Relaxed structures: GeBi2Te4

In GeBi2Te4, one Bi atom in 8 was replaced by Co or Nb. All runs used one cell of 28 atoms, in which the atoms and the lattice relaxed.

GeBi2Te4 (R-3m), relaxed in BEEF-vdW (VASP):
{"group": "R-3m", "cell": {"a": 4.426, "c": 43.204}, "sites": [["Bi", "6c", 0, 0, 0.4219], ["Ge", "3a", 0, 0, 0], ["Te", "6c", 0, 0, 0.1291], ["Te", "6c", 0, 0, 0.2941]]}

Co substituting for Bi in GeBi2Te4 (R-3m), 1 in 8, relaxed in r2SCAN+rVV10 (VASP):
{"group": "R3m", "cell": {"a": 8.614, "c": 41.5}, "sites": [["Bi", "3a", 0, 0, 0.5742], ["Bi", "9b", 0.0003, 0.5001, 0.4231], ["Bi", "9b", 0.0012, 0.5006, 0.577], ["Co", "3a", 0, 0, 0.4161], ["Ge", "3a", 0, 0, 0.9945], ["Ge", "9b", 0.0079, 0.504, 0.0026], ["Te", "3a", 0, 0, 0.1315], ["Te", "3a", 0, 0, 0.2931], ["Te", "3a", 0, 0, 0.7059], ["Te", "3a", 0, 0, 0.8668], ["Te", "9b", 0.0014, 0.5007, 0.8677], ["Te", "9b", 0.0539, 0.527, 0.1232], ["Te", "9b", 0.1695, 0.3391, 0.6282], ["Te", "9b", 0.1892, 0.3783, 0.045]]}

Co substituting for Bi in GeBi2Te4 (R-3m), 1 in 8, relaxed in rev-vdW-DF2 (VASP):
{"group": "R3m", "cell": {"a": 8.656, "c": 40.857}, "sites": [["Bi", "3a", 0, 0, 0.0742], ["Bi", "9b", 0.001, 0.5005, 0.0757], ["Bi", "9b", 0.1667, 0.3334, 0.2582], ["Co", "3a", 0, 0, 0.9185], ["Ge", "3a", 0, 0, 0.4968], ["Ge", "9b", 0.0059, 0.503, 0.5026], ["Te", "3a", 0, 0, 0.2072], ["Te", "3a", 0, 0, 0.3643], ["Te", "3a", 0, 0, 0.6345], ["Te", "3a", 0, 0, 0.7929], ["Te", "9b", 0.057, 0.5285, 0.6256], ["Te", "9b", 0.1667, 0.3335, 0.699], ["Te", "9b", 0.1698, 0.3395, 0.1283], ["Te", "9b", 0.1896, 0.3792, 0.5467]]}

Co substituting for Bi in GeBi2Te4 (R-3m), 1 in 8, relaxed in BEEF-vdW (VASP):
{"group": "R3m", "cell": {"a": 8.798, "c": 42.762}, "sites": [["Bi", "3a", 0, 0, 0.0746], ["Bi", "9b", 0.0011, 0.5005, 0.9237], ["Bi", "9b", 0.0013, 0.5007, 0.0787], ["Co", "3a", 0, 0, 0.9169], ["Ge", "3a", 0, 0, 0.4936], ["Ge", "9b", 0.011, 0.5055, 0.504], ["Te", "3a", 0, 0, 0.2066], ["Te", "3a", 0, 0, 0.37], ["Te", "3a", 0, 0, 0.6308], ["Te", "3a", 0, 0, 0.7941], ["Te", "9b", 0.0022, 0.5011, 0.37], ["Te", "9b", 0.0536, 0.5268, 0.6229], ["Te", "9b", 0.1702, 0.3405, 0.1288], ["Te", "9b", 0.192, 0.384, 0.5465]]}

Nb substituting for Bi in GeBi2Te4 (R-3m), 1 in 8, spin-polarized, relaxed in r2SCAN+rVV10 (VASP):
{"group": "R3m", "cell": {"a": 8.653, "c": 41.639}, "sites": [["Bi", "3a", 0, 0, 0.9245], ["Bi", "9b", 0.0008, 0.5004, 0.0764], ["Bi", "9b", 0.1672, 0.3344, 0.2558], ["Ge", "3a", 0, 0, 0.5039], ["Ge", "9b", 0.169, 0.3379, 0.8314], ["Nb", "3a", 0, 0, 0.0802], ["Te", "3a", 0, 0, 0.2061], ["Te", "3a", 0, 0, 0.3677], ["Te", "3a", 0, 0, 0.6313], ["Te", "3a", 0, 0, 0.7937], ["Te", "9b", 0.0033, 0.5017, 0.2052], ["Te", "9b", 0.0244, 0.5122, 0.791], ["Te", "9b", 0.1667, 0.3334, 0.9648], ["Te", "9b", 0.179, 0.358, 0.7064]]}

Nb substituting for Bi in GeBi2Te4 (R-3m), 1 in 8, spin-polarized, relaxed in rev-vdW-DF2 (VASP):
{"group": "R3m", "cell": {"a": 8.707, "c": 40.934}, "sites": [["Bi", "3a", 0, 0, 0.0745], ["Bi", "9b", 0.0009, 0.5004, 0.0759], ["Bi", "9b", 0.1668, 0.3336, 0.2582], ["Ge", "3a", 0, 0, 0.4973], ["Ge", "9b", 0.0035, 0.5017, 0.5018], ["Nb", "3a", 0, 0, 0.9207], ["Te", "3a", 0, 0, 0.2072], ["Te", "3a", 0, 0, 0.3662], ["Te", "3a", 0, 0, 0.6344], ["Te", "3a", 0, 0, 0.7934], ["Te", "9b", 0.0305, 0.5153, 0.6286], ["Te", "9b", 0.1669, 0.3339, 0.6994], ["Te", "9b", 0.1679, 0.3359, 0.1277], ["Te", "9b", 0.179, 0.3581, 0.5438]]}

Nb substituting for Bi in GeBi2Te4 (R-3m), 1 in 8, spin-polarized, relaxed in BEEF-vdW (VASP):
{"group": "R3m", "cell": {"a": 8.844, "c": 42.752}, "sites": [["Bi", "3a", 0, 0, 0.5745], ["Bi", "9b", 0.0011, 0.5005, 0.4235], ["Bi", "9b", 0.0014, 0.5007, 0.5783], ["Ge", "3a", 0, 0, 0.9934], ["Ge", "9b", 0.0087, 0.5044, 0.003], ["Nb", "3a", 0, 0, 0.4184], ["Te", "3a", 0, 0, 0.1306], ["Te", "3a", 0, 0, 0.2941], ["Te", "3a", 0, 0, 0.7063], ["Te", "3a", 0, 0, 0.8704], ["Te", "9b", 0.0018, 0.5009, 0.8697], ["Te", "9b", 0.0287, 0.5144, 0.1254], ["Te", "9b", 0.1685, 0.337, 0.6278], ["Te", "9b", 0.1807, 0.3613, 0.0431]]}
